Relaxed structures: K4Na2SbBi

A uniaxial stress strained K4Na2SbBi along [1-100]. Positive strain is tensile. The atoms and the rest of the lattice relaxed, so that the only stress is the imposed one.

K4Na2SbBi (P-6m2), relaxed in HSE06 (VASP):
{"group": "P-6m2", "cell": {"a": 5.675, "c": 11.125}, "sites": [["Bi", "1e", "2/3", "1/3", 0], ["K", "2g", 0, 0, 0.1665], ["K", "2i", "2/3", "1/3", 0.3382], ["Na", "1c", "1/3", "2/3", 0], ["Na", "1d", "1/3", "2/3", 0.5], ["Sb", "1b", 0, 0, 0.5]]}

K4Na2SbBi (P-6m2), relaxed in revTPSS (VASP):
{"group": "P-6m2", "cell": {"a": 5.713, "c": 11.174}, "sites": [["Bi", "1e", "2/3", "1/3", 0], ["K", "2g", 0, 0, 0.1671], ["K", "2i", "2/3", "1/3", 0.3379], ["Na", "1c", "1/3", "2/3", 0], ["Na", "1d", "1/3", "2/3", 0.5], ["Sb", "1b", 0, 0, 0.5]]}

K4Na2SbBi (P-6m2), -1.2% uniaxial strain along [1-100], relaxed in HSE06 (VASP):
{"group": "Amm2", "cell": {"a": 11.148, "b": 5.692, "c": 9.712}, "sites": [["Bi", "2a", 0, 0, 0.0012], ["K", "4c", 0.1664, 0, 0.3345], ["K", "4c", 0.3383, 0, 0.999], ["Na", "2a", 0, 0, 0.668], ["Na", "2b", 0.5, 0, 0.665], ["Sb", "2b", 0.5, 0, 0.3322]]}

K4Na2SbBi (P-6m2), -1.2% uniaxial strain along [1-100], relaxed in PBEsol (GPAW):
{"group": "Amm2", "cell": {"a": 10.989, "b": 5.642, "c": 9.623}, "sites": [["Bi", "2a", 0, 0, 0.0015], ["K", "4c", 0.1671, 0, 0.3346], ["K", "4c", 0.3378, 0, 0.9988], ["Na", "2a", 0, 0, 0.6681], ["Na", "2b", 0.5, 0, 0.6649], ["Sb", "2b", 0.5, 0, 0.3319]]}

K4Na2SbBi (P-6m2), -1.2% uniaxial strain along [1-100], relaxed in r2SCAN (VASP):
{"group": "Amm2", "cell": {"a": 11.112, "b": 5.683, "c": 9.689}, "sites": [["Bi", "2a", 0, 0, 0.0016], ["K", "4c", 0.1664, 0, 0.3348], ["K", "4c", 0.3381, 0, 0.9986], ["Na", "2a", 0, 0, 0.6686], ["Na", "2b", 0.5, 0, 0.6645], ["Sb", "2b", 0.5, 0, 0.3318]]}

K4Na2SbBi (P-6m2), -2.4% uniaxial strain along [1-100], relaxed in HSE06 (VASP):
{"group": "Amm2", "cell": {"a": 11.187, "b": 5.711, "c": 9.594}, "sites": [["Bi", "2a", 0, 0, 0.0027], ["K", "4c", 0.1663, 0, 0.3359], ["K", "4c", 0.3384, 0, 0.9976], ["Na", "2a", 0, 0, 0.6695], ["Na", "2b", 0.5, 0, 0.6633], ["Sb", "2b", 0.5, 0, 0.3307]]}

K4Na2SbBi (P-6m2), -2.4% uniaxial strain along [1-100], relaxed in PBEsol (GPAW):
{"group": "Amm2", "cell": {"a": 11.013, "b": 5.659, "c": 9.507}, "sites": [["Bi", "2a", 0, 0, 0.003], ["K", "4c", 0.1671, 0, 0.3361], ["K", "4c", 0.3378, 0, 0.9975], ["Na", "2a", 0, 0, 0.6694], ["Na", "2b", 0.5, 0, 0.6633], ["Sb", "2b", 0.5, 0, 0.3304]]}

K4Na2SbBi (P-6m2), -2.4% uniaxial strain along [1-100], relaxed in r2SCAN (VASP):
{"group": "Amm2", "cell": {"a": 11.135, "b": 5.702, "c": 9.571}, "sites": [["Bi", "2a", 0, 0, 0.0036], ["K", "4c", 0.1664, 0, 0.3367], ["K", "4c", 0.3381, 0, 0.997], ["Na", "2a", 0, 0, 0.6706], ["Na", "2b", 0.5, 0, 0.6619], ["Sb", "2b", 0.5, 0, 0.3299]]}

K4Na2SbBi (P-6m2), -3.6% uniaxial strain along [1-100], relaxed in HSE06 (VASP):
{"group": "Amm2", "cell": {"a": 11.216, "b": 5.728, "c": 9.476}, "sites": [["Bi", "2a", 0, 0, 0.0041], ["K", "4c", 0.1663, 0, 0.3373], ["K", "4c", 0.3384, 0, 0.9963], ["Na", "2a", 0, 0, 0.6705], ["Na", "2b", 0.5, 0, 0.662], ["Sb", "2b", 0.5, 0, 0.3294]]}

K4Na2SbBi (P-6m2), -3.6% uniaxial strain along [1-100], relaxed in PBEsol (GPAW):
{"group": "Amm2", "cell": {"a": 11.038, "b": 5.678, "c": 9.39}, "sites": [["Bi", "2a", 0, 0, 0.0046], ["K", "4c", 0.1672, 0, 0.3376], ["K", "4c", 0.3378, 0, 0.9961], ["Na", "2a", 0, 0, 0.6705], ["Na", "2b", 0.5, 0, 0.6619], ["Sb", "2b", 0.5, 0, 0.3289]]}

K4Na2SbBi (P-6m2), -3.6% uniaxial strain along [1-100], relaxed in r2SCAN (VASP):
{"group": "Amm2", "cell": {"a": 11.161, "b": 5.717, "c": 9.453}, "sites": [["Bi", "2a", 0, 0, 0.0042], ["K", "4c", 0.1666, 0, 0.3376], ["K", "4c", 0.338, 0, 0.996], ["Na", "2a", 0, 0, 0.6707], ["Na", "2b", 0.5, 0, 0.662], ["Sb", "2b", 0.5, 0, 0.3293]]}

K4Na2SbBi (P-6m2), -3.6% uniaxial strain along [1-100], relaxed in revTPSS (VASP):
{"group": "Amm2", "cell": {"a": 11.245, "b": 5.77, "c": 9.539}, "sites": [["Bi", "2a", 0, 0, 0.0061], ["K", "4c", 0.1671, 0, 0.3385], ["K", "4c", 0.338, 0, 0.995], ["Na", "2a", 0, 0, 0.6733], ["Na", "2b", 0.5, 0, 0.6594], ["Sb", "2b", 0.5, 0, 0.3275]]}

K4Na2SbBi (P-6m2), -3.6% uniaxial strain along [1-100], other dimensions held, relaxed in HSE06 (VASP):
{"group": "Amm2", "cell": {"a": 11.126, "b": 5.675, "c": 9.476}, "sites": [["Bi", "2a", 0, 0, 0.0032], ["K", "4c", 0.1666, 0, 0.3366], ["K", "4c", 0.3381, 0, 0.997], ["Na", "2a", 0, 0, 0.6696], ["Na", "2b", 0.5, 0, 0.6631], ["Sb", "2b", 0.5, 0, 0.3303]]}

K4Na2SbBi (P-6m2), -3.6% uniaxial strain along [1-100], other dimensions held, relaxed in PBEsol (GPAW):
{"group": "Amm2", "cell": {"a": 10.966, "b": 5.624, "c": 9.39}, "sites": [["Bi", "2a", 0, 0, 0.0036], ["K", "4c", 0.1674, 0, 0.3368], ["K", "4c", 0.3375, 0, 0.9968], ["Na", "2a", 0, 0, 0.6696], ["Na", "2b", 0.5, 0, 0.6631], ["Sb", "2b", 0.5, 0, 0.3299]]}

K4Na2SbBi (P-6m2), -3.6% uniaxial strain along [1-100], other dimensions held, relaxed in r2SCAN (VASP):
{"group": "Amm2", "cell": {"a": 11.098, "b": 5.662, "c": 9.453}, "sites": [["Bi", "2a", 0, 0, 0.0034], ["K", "4c", 0.1668, 0, 0.3368], ["K", "4c", 0.3377, 0, 0.9967], ["Na", "2a", 0, 0, 0.6698], ["Na", "2b", 0.5, 0, 0.663], ["Sb", "2b", 0.5, 0, 0.3301]]}
